Relaxed structures: CaMo6Se8

In CaMo6Se8, one Se atom in 16 (next to 1 Ca and 3 Mo) was replaced by P, Te or I. All runs used one cell of 30 atoms, in which the atoms and the lattice relaxed.

CaMo6Se8 (R-3), relaxed in r2SCAN (VASP):
{"group": "R-3", "cell": {"a": 9.611, "c": 11.91}, "sites": [["Ca", "3a", 0, 0, 0], ["Mo", "18f", 0.0158, 0.1672, 0.4069], ["Se", "6c", 0, 0, 0.2391], ["Se", "18f", 0.0016, 0.3736, 0.251]]}

CaMo6Se8 (R-3), relaxed in PBEsol (VASP):
{"group": "R-3", "cell": {"a": 9.409, "c": 11.815}, "sites": [["Ca", "3a", 0, 0, 0], ["Mo", "18f", 0.0177, 0.1717, 0.4051], ["Se", "6c", 0, 0, 0.238], ["Se", "18f", 0.003, 0.6291, 0.751]]}

CaMo6Se8 (R-3), relaxed in N12 (VASP):
{"group": "R-3", "cell": {"a": 9.407, "c": 11.797}, "sites": [["Ca", "3a", 0, 0, 0], ["Mo", "18f", 0.0192, 0.1723, 0.405], ["Se", "6c", 0, 0, 0.2387], ["Se", "18f", 0.002, 0.6262, 0.7508]]}

P substituting for Se (next to 1 Ca and 3 Mo) in CaMo6Se8 (R-3), 1 in 16, relaxed in r2SCAN (VASP):
{"group": "R3", "cell": {"a": 9.586, "c": 23.82}, "sites": [["Ca", "3a", 0, 0, 0.0034], ["Ca", "3a", 0, 0, 0.5001], ["Mo", "9b", 0.0147, 0.1663, 0.7965], ["Mo", "9b", 0.0161, 0.1669, 0.2965], ["Mo", "9b", 0.1665, 0.1503, 0.2019], ["Mo", "9b", 0.1671, 0.1525, 0.7033], ["P", "3a", 0, 0, 0.1228], ["Se", "3a", 0, 0, 0.3803], ["Se", "3a", 0, 0, 0.6193], ["Se", "3a", 0, 0, 0.8809], ["Se", "9b", 0.0007, 0.3724, 0.3748], ["Se", "9b", 0.0015, 0.3724, 0.8752], ["Se", "9b", 0.035, 0.7006, 0.4575], ["Se", "9b", 0.039, 0.7043, 0.9588]]}

P substituting for Se (next to 1 Ca and 3 Mo) in CaMo6Se8 (R-3), 1 in 16, relaxed in PBEsol (VASP):
{"group": "R3", "cell": {"a": 9.382, "c": 23.638}, "sites": [["Ca", "3a", 0, 0, 0.0033], ["Ca", "3a", 0, 0, 0.5], ["Mo", "9b", 0.0164, 0.1706, 0.7974], ["Mo", "9b", 0.0181, 0.1716, 0.2975], ["Mo", "9b", 0.171, 0.1528, 0.2013], ["Mo", "9b", 0.1717, 0.155, 0.7023], ["P", "3a", 0, 0, 0.1219], ["Se", "3a", 0, 0, 0.381], ["Se", "3a", 0, 0, 0.6188], ["Se", "3a", 0, 0, 0.8814], ["Se", "9b", 0.0035, 0.6349, 0.123], ["Se", "9b", 0.0036, 0.6303, 0.6243], ["Se", "9b", 0.0399, 0.3369, 0.2094], ["Se", "9b", 0.0405, 0.3374, 0.7094]]}

P substituting for Se (next to 1 Ca and 3 Mo) in CaMo6Se8 (R-3), 1 in 16, relaxed in N12 (VASP):
{"group": "R3", "cell": {"a": 9.381, "c": 23.584}, "sites": [["Ca", "3a", 0, 0, 0.5001], ["Ca", "3a", 0, 0, 0.996], ["Mo", "9b", 0.0181, 0.8457, 0.2978], ["Mo", "9b", 0.0198, 0.8478, 0.7989], ["Mo", "9b", 0.1713, 0.0179, 0.2025], ["Mo", "9b", 0.1722, 0.0196, 0.7025], ["P", "3a", 0, 0, 0.8781], ["Se", "3a", 0, 0, 0.1188], ["Se", "3a", 0, 0, 0.3809], ["Se", "3a", 0, 0, 0.6194], ["Se", "9b", 0.0024, 0.3751, 0.1241], ["Se", "9b", 0.0028, 0.3753, 0.6241], ["Se", "9b", 0.0373, 0.7016, 0.2101], ["Se", "9b", 0.0418, 0.7059, 0.709]]}

Te substituting for Se (next to 1 Ca and 3 Mo) in CaMo6Se8 (R-3), 1 in 16, relaxed in r2SCAN (VASP):
{"group": "R3", "cell": {"a": 9.618, "c": 24.111}, "sites": [["Ca", "3a", 0, 0, 0.5007], ["Ca", "3a", 0, 0, 0.9922], ["Mo", "9b", 0.0155, 0.1666, 0.2972], ["Mo", "9b", 0.0157, 0.167, 0.7957], ["Mo", "9b", 0.1668, 0.1521, 0.704], ["Mo", "9b", 0.1683, 0.1527, 0.2054], ["Se", "3a", 0, 0, 0.3805], ["Se", "3a", 0, 0, 0.6208], ["Se", "3a", 0, 0, 0.8778], ["Se", "9b", 0.0021, 0.3728, 0.8759], ["Se", "9b", 0.0031, 0.3737, 0.3742], ["Se", "9b", 0.0398, 0.7052, 0.9599], ["Se", "9b", 0.0398, 0.7048, 0.4587], ["Te", "3a", 0, 0, 0.1149]]}

Te substituting for Se (next to 1 Ca and 3 Mo) in CaMo6Se8 (R-3), 1 in 16, relaxed in PBEsol (VASP):
{"group": "R3", "cell": {"a": 9.415, "c": 23.907}, "sites": [["Ca", "3a", 0, 0, 0.5007], ["Ca", "3a", 0, 0, 0.9926], ["Mo", "9b", 0.0172, 0.1711, 0.2979], ["Mo", "9b", 0.0176, 0.1715, 0.7966], ["Mo", "9b", 0.1713, 0.1546, 0.7032], ["Mo", "9b", 0.1728, 0.1555, 0.2045], ["Se", "3a", 0, 0, 0.3809], ["Se", "3a", 0, 0, 0.6203], ["Se", "3a", 0, 0, 0.8785], ["Se", "9b", 0.003, 0.6296, 0.1246], ["Se", "9b", 0.003, 0.6298, 0.6256], ["Se", "9b", 0.0391, 0.3357, 0.2099], ["Se", "9b", 0.0396, 0.3353, 0.7086], ["Te", "3a", 0, 0, 0.1143]]}

Te substituting for Se (next to 1 Ca and 3 Mo) in CaMo6Se8 (R-3), 1 in 16, relaxed in N12 (VASP):
{"group": "R3", "cell": {"a": 9.41, "c": 23.881}, "sites": [["Ca", "3a", 0, 0, 0.0075], ["Ca", "3a", 0, 0, 0.4991], ["Mo", "9b", 0.0181, 0.8461, 0.2968], ["Mo", "9b", 0.019, 0.8451, 0.7956], ["Mo", "9b", 0.1718, 0.0188, 0.702], ["Mo", "9b", 0.1723, 0.019, 0.2033], ["Se", "3a", 0, 0, 0.1219], ["Se", "3a", 0, 0, 0.3792], ["Se", "3a", 0, 0, 0.6195], ["Se", "9b", 0.0008, 0.3745, 0.6249], ["Se", "9b", 0.0015, 0.3747, 0.1235], ["Se", "9b", 0.0418, 0.7064, 0.2087], ["Se", "9b", 0.0419, 0.7065, 0.7076], ["Te", "3a", 0, 0, 0.8853]]}

I substituting for Se (next to 1 Ca and 3 Mo) in CaMo6Se8 (R-3), 1 in 16, relaxed in r2SCAN (VASP):
{"group": "R3", "cell": {"a": 9.635, "c": 24.118}, "sites": [["Ca", "3a", 0, 0, 0.5004], ["Ca", "3a", 0, 0, 0.9905], ["I", "3a", 0, 0, 0.114], ["Mo", "9b", 0.0148, 0.1664, 0.2971], ["Mo", "9b", 0.0159, 0.1674, 0.7956], ["Mo", "9b", 0.1667, 0.1508, 0.7039], ["Mo", "9b", 0.1683, 0.1534, 0.2066], ["Se", "3a", 0, 0, 0.3804], ["Se", "3a", 0, 0, 0.6207], ["Se", "3a", 0, 0, 0.8775], ["Se", "9b", 0.0029, 0.3738, 0.8752], ["Se", "9b", 0.0036, 0.3739, 0.3738], ["Se", "9b", 0.0401, 0.7054, 0.9601], ["Se", "9b", 0.0429, 0.7072, 0.46]]}

I substituting for Se (next to 1 Ca and 3 Mo) in CaMo6Se8 (R-3), 1 in 16, relaxed in PBEsol (VASP):
{"group": "R3", "cell": {"a": 9.435, "c": 23.883}, "sites": [["Ca", "3a", 0, 0, 0.5005], ["Ca", "3a", 0, 0, 0.9914], ["I", "3a", 0, 0, 0.1142], ["Mo", "9b", 0.0164, 0.1709, 0.2978], ["Mo", "9b", 0.018, 0.172, 0.7966], ["Mo", "9b", 0.1713, 0.1535, 0.7032], ["Mo", "9b", 0.1728, 0.1563, 0.2053], ["Se", "3a", 0, 0, 0.3808], ["Se", "3a", 0, 0, 0.6202], ["Se", "3a", 0, 0, 0.8783], ["Se", "9b", 0.0025, 0.6292, 0.6257], ["Se", "9b", 0.0027, 0.6258, 0.1258], ["Se", "9b", 0.0394, 0.3349, 0.2093], ["Se", "9b", 0.0397, 0.3348, 0.708]]}

I substituting for Se (next to 1 Ca and 3 Mo) in CaMo6Se8 (R-3), 1 in 16, relaxed in N12 (VASP):
{"group": "R3", "cell": {"a": 9.433, "c": 23.868}, "sites": [["Ca", "3a", 0, 0, 0.5006], ["Ca", "3a", 0, 0, 0.9909], ["I", "3a", 0, 0, 0.1146], ["Mo", "9b", 0.0179, 0.1715, 0.2978], ["Mo", "9b", 0.0194, 0.1727, 0.7965], ["Mo", "9b", 0.1719, 0.1528, 0.7031], ["Mo", "9b", 0.1736, 0.1556, 0.2054], ["Se", "3a", 0, 0, 0.3804], ["Se", "3a", 0, 0, 0.6207], ["Se", "3a", 0, 0, 0.8778], ["Se", "9b", 0.0015, 0.6264, 0.6259], ["Se", "9b", 0.0016, 0.6231, 0.1257], ["Se", "9b", 0.0412, 0.3336, 0.7079], ["Se", "9b", 0.0415, 0.334, 0.2092]]}
